Relaxed structures: ZrTaC2

In ZrTaC2, every Zr atom was replaced by Ti or V. Each began in the structure of ZrTaC2, and the atoms and the lattice relaxed within its symmetry.

TiTaC2 (R-3m), held on the lattice of ZrTaC2, relaxed in r2SCAN (VASP):
{"group": "R-3m", "cell": {"a": 3.233, "c": 15.921}, "sites": [["C", "6c", 0, 0, 0.2494], ["Ta", "3b", 0, 0, 0.5], ["Ti", "3a", 0, 0, 0]]}

TiTaC2 (R-3m), held on the lattice of ZrTaC2, relaxed in PBE (GPAW):
{"group": "R-3m", "cell": {"a": 3.233, "c": 15.928}, "sites": [["C", "6c", 0, 0, 0.2497], ["Ta", "3b", 0, 0, 0.5], ["Ti", "3a", 0, 0, 0]]}
